Relaxed structures: RuAl5

One point defect at a time was put into RuAl5: Al vacancy (2-fold site); Al interstitial. The perfect cell has 24 atoms. Its lattice was held, and the atoms relaxed.

RuAl5 (I4/mcm), relaxed in MS-B86bl (VASP):
{"group": "I4/mcm", "cell": {"a": 6.383, "c": 9.812}, "sites": [["Al", "4c", 0, 0, 0], ["Al", "16l", 0.1551, 0.3449, 0.1447], ["Ru", "4a", 0, 0, 0.25]]}

A neutral Al vacancy (2-fold site) in RuAl5 (I4/mcm), 24-atom cell, relaxed in r2SCAN (our DFT code):
{"group": "P4/m", "cell": {"a": 6.392, "c": 9.706}, "sites": [["Al", "1b", 0, 0, 0.5], ["Al", "1c", 0.5, 0.5, 0], ["Al", "1d", 0.5, 0.5, 0.5], ["Al", "8l", 0.1491, 0.3332, 0.1444], ["Al", "8l", 0.1542, 0.6506, 0.3506], ["Ru", "2g", 0, 0, 0.2559], ["Ru", "2h", 0.5, 0.5, 0.248]]}

A neutral Al vacancy (2-fold site) in RuAl5 (I4/mcm), 24-atom cell, relaxed in PBEsol (our DFT code):
{"group": "P4/m", "cell": {"a": 6.35, "c": 9.758}, "sites": [["Al", "1b", 0, 0, 0.5], ["Al", "1c", 0.5, 0.5, 0], ["Al", "1d", 0.5, 0.5, 0.5], ["Al", "8l", 0.1497, 0.3286, 0.1418], ["Al", "8l", 0.1553, 0.6502, 0.3525], ["Ru", "2g", 0, 0, 0.2573], ["Ru", "2h", 0.5, 0.5, 0.2471]]}

A neutral Al vacancy (2-fold site) in RuAl5 (I4/mcm), 24-atom cell, relaxed in MS-B86bl (VASP):
{"group": "P4/m", "cell": {"a": 6.383, "c": 9.812}, "sites": [["Al", "1b", 0, 0, 0.5], ["Al", "1c", 0.5, 0.5, 0], ["Al", "1d", 0.5, 0.5, 0.5], ["Al", "8l", 0.1516, 0.3261, 0.1405], ["Al", "8l", 0.1549, 0.6495, 0.3528], ["Ru", "2g", 0, 0, 0.2576], ["Ru", "2h", 0.5, 0.5, 0.2469]]}

A neutral Al interstitial in RuAl5 (I4/mcm), 24-atom cell, relaxed in r2SCAN (our DFT code):
{"group": "Amm2", "cell": {"a": 9.706, "b": 9.039, "c": 9.039}, "sites": [["Al", "2b", 0.5, 0, 0.1355], ["Al", "4c", 0.141, 0, 0.8417], ["Al", "4c", 0.148, 0, 0.1524], ["Al", "4c", 0.345, 0, 0.3625], ["Al", "4c", 0.3503, 0, 0.6551], ["Al", "4d", 0, 0.2471, 0.2516], ["Al", "4e", 0.5, 0.2342, 0.7531], ["Al", "8f", 0.1383, 0.1513, 0.5023], ["Al", "8f", 0.3416, 0.1686, 0.992], ["Ru", "8f", 0.2498, 0.2489, 0.2481]]}

A neutral Al interstitial in RuAl5 (I4/mcm), 24-atom cell, relaxed in PBEsol (our DFT code):
{"group": "Amm2", "cell": {"a": 9.758, "b": 8.98, "c": 8.98}, "sites": [["Al", "2b", 0.5, 0, 0.1324], ["Al", "4c", 0.1397, 0, 0.8414], ["Al", "4c", 0.1461, 0, 0.1532], ["Al", "4c", 0.3462, 0, 0.3628], ["Al", "4c", 0.3513, 0, 0.6567], ["Al", "4d", 0, 0.2468, 0.2515], ["Al", "4e", 0.5, 0.2342, 0.7535], ["Al", "8f", 0.1369, 0.1517, 0.502], ["Al", "8f", 0.3422, 0.1704, 0.992], ["Ru", "8f", 0.2496, 0.2488, 0.2478]]}

A neutral Al interstitial in RuAl5 (I4/mcm), 24-atom cell, relaxed in MS-B86bl (VASP):
{"group": "Amm2", "cell": {"a": 9.812, "b": 9.027, "c": 9.027}, "sites": [["Al", "2b", 0.5, 0, 0.132], ["Al", "4c", 0.1392, 0, 0.8411], ["Al", "4c", 0.1459, 0, 0.1537], ["Al", "4c", 0.3471, 0, 0.3627], ["Al", "4c", 0.3514, 0, 0.6561], ["Al", "4d", 0, 0.2464, 0.2517], ["Al", "4e", 0.5, 0.2329, 0.7533], ["Al", "8f", 0.1362, 0.1519, 0.502], ["Al", "8f", 0.343, 0.1727, 0.9923], ["Ru", "8f", 0.2497, 0.2489, 0.2478]]}
